Relaxed structures: Zr3Ti3Ta2N2

In Zr3Ti3Ta2N2, every Ti atom was replaced by Sn or Hf. Each began in the structure of Zr3Ti3Ta2N2, and the atoms and the lattice relaxed within its symmetry.

Zr3Ti3Ta2N2 (Fmmm), relaxed in HISS (our DFT code):
{"group": "Fmmm", "cell": {"a": 8.159, "b": 8.726, "c": 9.042}, "sites": [["N", "8h", 0, 0.2406, 0.5], ["Ta", "8d", 0.25, 0, 0.25], ["Ti", "4b", 0, 0, 0.5], ["Ti", "8e", 0.25, 0.25, 0], ["Zr", "4a", 0, 0, 0], ["Zr", "8c", 0, 0.25, 0.25]]}

Zr3Ti3Ta2N2 (Fmmm), relaxed in rev-vdW-DF2 (CP2K):
{"group": "Fmmm", "cell": {"a": 8.143, "b": 8.737, "c": 9.077}, "sites": [["N", "8h", 0, 0.2408, 0.5], ["Ta", "8d", 0.25, 0, 0.25], ["Ti", "4b", 0, 0, 0.5], ["Ti", "8e", 0.25, 0.25, 0], ["Zr", "4a", 0, 0, 0], ["Zr", "8c", 0, 0.25, 0.25]]}

Zr3Sn3Ta2N2 (Fmmm), unstable to distortion according to a learned potential, relaxed in PBEsol (our DFT code):
{"group": "Fmmm", "cell": {"a": 8.558, "b": 8.731, "c": 9.614}, "sites": [["N", "8h", 0, 0.2415, 0], ["Sn", "4b", 0, 0, 0.5], ["Sn", "8c", 0, 0.25, 0.25], ["Ta", "8d", 0.25, 0, 0.25], ["Zr", "4a", 0, 0, 0], ["Zr", "8e", 0.25, 0.25, 0]]}

Zr3Sn3Ta2N2 (Fmmm), unstable to distortion according to a learned potential, relaxed in HSE06 (our DFT code):
{"group": "Fmmm", "cell": {"a": 8.585, "b": 8.717, "c": 9.719}, "sites": [["N", "8h", 0, 0.2418, 0], ["Sn", "4b", 0, 0, 0.5], ["Sn", "8c", 0, 0.25, 0.25], ["Ta", "8d", 0.25, 0, 0.25], ["Zr", "4a", 0, 0, 0], ["Zr", "8e", 0.25, 0.25, 0]]}

Zr3Sn3Ta2N2 (Fmmm), unstable to distortion according to a learned potential, relaxed in HISS (our DFT code):
{"group": "Fmmm", "cell": {"a": 8.568, "b": 8.683, "c": 9.704}, "sites": [["N", "8h", 0, 0.2422, 0], ["Sn", "4b", 0, 0, 0.5], ["Sn", "8c", 0, 0.25, 0.25], ["Ta", "8d", 0.25, 0, 0.25], ["Zr", "4a", 0, 0, 0], ["Zr", "8e", 0.25, 0.25, 0]]}

Hf3Zr3Ta2N2 (Fmmm), relaxed in PBEsol (our DFT code):
{"group": "Fmmm", "cell": {"a": 8.759, "b": 8.86, "c": 8.949}, "sites": [["Hf", "4b", 0, 0, 0.5], ["Hf", "8e", 0.25, 0.25, 0], ["N", "8h", 0, 0.2478, 0.5], ["Ta", "8d", 0.25, 0, 0.25], ["Zr", "4a", 0, 0, 0], ["Zr", "8c", 0, 0.25, 0.25]]}

Hf3Zr3Ta2N2 (Fmmm), relaxed in HSE06 (our DFT code):
{"group": "Fmmm", "cell": {"a": 8.844, "b": 8.936, "c": 9.017}, "sites": [["Hf", "4b", 0, 0, 0.5], ["Hf", "8e", 0.25, 0.25, 0], ["N", "8h", 0, 0.2482, 0.5], ["Ta", "8d", 0.25, 0, 0.25], ["Zr", "4a", 0, 0, 0], ["Zr", "8c", 0, 0.25, 0.25]]}

Hf3Zr3Ta2N2 (Fmmm), relaxed in HISS (our DFT code):
{"group": "Fmmm", "cell": {"a": 8.845, "b": 8.934, "c": 9.016}, "sites": [["Hf", "4b", 0, 0, 0.5], ["Hf", "8e", 0.25, 0.25, 0], ["N", "8h", 0, 0.2483, 0.5], ["Ta", "8d", 0.25, 0, 0.25], ["Zr", "4a", 0, 0, 0], ["Zr", "8c", 0, 0.25, 0.25]]}

Hf3Zr3Ta2N2 (Fmmm), relaxed in rev-vdW-DF2 (CP2K):
{"group": "Fmmm", "cell": {"a": 8.772, "b": 8.916, "c": 9.034}, "sites": [["Hf", "4b", 0, 0, 0.5], ["Hf", "8e", 0.25, 0.25, 0], ["N", "8h", 0, 0.2469, 0.5], ["Ta", "8d", 0.25, 0, 0.25], ["Zr", "4a", 0, 0, 0], ["Zr", "8c", 0, 0.25, 0.25]]}

Hf3Zr3Ta2N2 (Fmmm), held on the lattice of Zr3Ti3Ta2N2, relaxed in r2SCAN (our DFT code):
{"group": "Fmmm", "cell": {"a": 8.178, "b": 8.748, "c": 9.087}, "sites": [["Hf", "4b", 0, 0, 0.5], ["Hf", "8e", 0.25, 0.25, 0], ["N", "8h", 0, 0.2474, 0.5], ["Ta", "8d", 0.25, 0, 0.25], ["Zr", "4a", 0, 0, 0], ["Zr", "8c", 0, 0.25, 0.25]]}

Hf3Zr3Ta2N2 (Fmmm), held on the lattice of Zr3Ti3Ta2N2, relaxed in PBEsol (our DFT code):
{"group": "Fmmm", "cell": {"a": 8.103, "b": 8.667, "c": 9.007}, "sites": [["Hf", "4b", 0, 0, 0.5], ["Hf", "8e", 0.25, 0.25, 0], ["N", "8h", 0, 0.2477, 0.5], ["Ta", "8d", 0.25, 0, 0.25], ["Zr", "4a", 0, 0, 0], ["Zr", "8c", 0, 0.25, 0.25]]}

Hf3Zr3Ta2N2 (Fmmm), held on the lattice of Zr3Ti3Ta2N2, relaxed in HSE06 (our DFT code):
{"group": "Fmmm", "cell": {"a": 8.173, "b": 8.721, "c": 9.046}, "sites": [["Hf", "4b", 0, 0, 0.5], ["Hf", "8e", 0.25, 0.25, 0], ["N", "8h", 0, 0.2481, 0.5], ["Ta", "8d", 0.25, 0, 0.25], ["Zr", "4a", 0, 0, 0], ["Zr", "8c", 0, 0.25, 0.25]]}

Hf3Zr3Ta2N2 (Fmmm), held on the lattice of Zr3Ti3Ta2N2, relaxed in HISS (our DFT code):
{"group": "Fmmm", "cell": {"a": 8.157, "b": 8.726, "c": 9.043}, "sites": [["Hf", "4b", 0, 0, 0.5], ["Hf", "8e", 0.25, 0.25, 0], ["N", "8h", 0, 0.2481, 0.5], ["Ta", "8d", 0.25, 0, 0.25], ["Zr", "4a", 0, 0, 0], ["Zr", "8c", 0, 0.25, 0.25]]}
